Relaxed structures: SrCu2As2

Biaxial strain was applied to SrCu2As2 in the (0001) plane. Positive strain is tensile. Indices refer to the conventional cell of the ordered crystal (P-3m1). The atoms and the rest of the lattice relaxed, so that the only stress is the imposed one.

SrCu2As2 (P-3m1), -2.4% biaxial strain in the (0001) plane, relaxed in r2SCAN (VASP):
{"group": "P-3m1", "cell": {"a": 3.957, "c": 7.42}, "sites": [["As", "2d", "1/3", "2/3", 0.2835], ["Cu", "2d", "1/3", "2/3", 0.6067], ["Sr", "1a", 0, 0, 0]]}

SrCu2As2 (P-3m1), -2.4% biaxial strain in the (0001) plane, relaxed in PBEsol (VASP):
{"group": "P-3m1", "cell": {"a": 3.925, "c": 7.374}, "sites": [["As", "2d", "1/3", "2/3", 0.2823], ["Cu", "2d", "1/3", "2/3", 0.6064], ["Sr", "1a", 0, 0, 0]]}

SrCu2As2 (P-3m1), -1.2% biaxial strain in the (0001) plane, relaxed in r2SCAN (VASP):
{"group": "P-3m1", "cell": {"a": 4.005, "c": 7.333}, "sites": [["As", "2d", "1/3", "2/3", 0.2841], ["Cu", "2d", "1/3", "2/3", 0.6105], ["Sr", "1a", 0, 0, 0]]}

SrCu2As2 (P-3m1), -1.2% biaxial strain in the (0001) plane, relaxed in PBEsol (VASP):
{"group": "P-3m1", "cell": {"a": 3.973, "c": 7.277}, "sites": [["As", "2d", "1/3", "2/3", 0.2831], ["Cu", "2d", "1/3", "2/3", 0.6107], ["Sr", "1a", 0, 0, 0]]}

SrCu2As2 (P-3m1), +1.2% biaxial strain in the (0001) plane, relaxed in r2SCAN (VASP):
{"group": "P-3m1", "cell": {"a": 4.103, "c": 7.148}, "sites": [["As", "2d", "1/3", "2/3", 0.2864], ["Cu", "2d", "1/3", "2/3", 0.6209], ["Sr", "1a", 0, 0, 0]]}

SrCu2As2 (P-3m1), +1.2% biaxial strain in the (0001) plane, relaxed in PBEsol (VASP):
{"group": "P-3m1", "cell": {"a": 4.069, "c": 7.064}, "sites": [["As", "2d", "1/3", "2/3", 0.2861], ["Cu", "2d", "1/3", "2/3", 0.6241], ["Sr", "1a", 0, 0, 0]]}

SrCu2As2 (P-3m1), +2.4% biaxial strain in the (0001) plane, relaxed in r2SCAN (VASP):
{"group": "P-3m1", "cell": {"a": 4.151, "c": 7.006}, "sites": [["As", "2d", "1/3", "2/3", 0.2904], ["Cu", "2d", "1/3", "2/3", 0.6341], ["Sr", "1a", 0, 0, 0]]}

SrCu2As2 (P-3m1), +2.4% biaxial strain in the (0001) plane, relaxed in PBEsol (VASP):
{"group": "P-3m1", "cell": {"a": 4.118, "c": 6.927}, "sites": [["As", "2d", "1/3", "2/3", 0.2901], ["Cu", "2d", "1/3", "2/3", 0.6369], ["Sr", "1a", 0, 0, 0]]}

SrCu2As2 (P-3m1), +2.4% biaxial strain in the (0001) plane, other dimensions held, relaxed in r2SCAN (VASP):
{"group": "P-3m1", "cell": {"a": 4.151, "c": 7.246}, "sites": [["As", "2d", "1/3", "2/3", 0.288], ["Cu", "2d", "1/3", "2/3", 0.6197], ["Sr", "1a", 0, 0, 0]]}

SrCu2As2 (P-3m1), +2.4% biaxial strain in the (0001) plane, other dimensions held, relaxed in PBEsol (VASP):
{"group": "P-3m1", "cell": {"a": 4.118, "c": 7.171}, "sites": [["As", "2d", "1/3", "2/3", 0.2884], ["Cu", "2d", "1/3", "2/3", 0.6234], ["Sr", "1a", 0, 0, 0]]}
